LaMnFe (Imma)

LaMnFe was derived from LaMnCo (Imma; itself made from CeRu2 by substitution) by replacing Co by Fe.

How was it computed?
Structure relaxed by PBE in the program GPAW. Relaxed separately: the machine-learned potential MACE-MPA-0.

Computing times, on virtual CPUs of a shared server
Method | k-points | One run
PBE (GPAW) | 10×10×10 | 7.4 min on 8 CPUs
MACE-MPA-0 | n/a | under 1 s on 1 CPU
One run is the wall time to compute the 6-atom cell from scratch, at fixed geometry with those k-points, plus any analysis of its bands, orbitals and charges, which differs between methods.

The density of states is a broadened average over interpolated bands, and can be 20% or more from the value at the Fermi level itself. The formation energy's elemental references include antiferromagnetic fcc Mn. The spins were started parallel, and another order may lie lower.

Where are the atoms?
The crystal is orthorhombic (Imma). Its primitive cell in extended XYZ format, in Å:
6
Lattice="-2.7077 2.6086 -3.751 2.7077 -2.6086 -3.751 -2.7077 -2.6086 3.751" pbc="T T T"
Mn -2.708 0 0
Mn 0 0 0
Fe -1.354 1.304 -1.876
Fe -1.354 -1.304 -1.876
La -1.354 -2.609 0.909
La -1.354 0 -4.66

What does the calculation predict?
Property | PBE | MACE-MPA-0
Formation energy (eV/atom) | 0.168 | 0.126
Spin moment per atom (μB) | 1.35 | n/a
Volume per atom (Å³) | 17.66 | 17.81
Bulk modulus (GPa) | n/a | 77
Density of states at E_F (states/eV per atom) | 1.13 | n/a

It has no band gap in PBE, and the states at the Fermi level are mainly Fe d and Mn d.

What is known of its stability?
At 0 K, MACE-MPA-0 finds no imaginary vibration in a supercell of 48 atoms. In PBE it is unstable against its elements.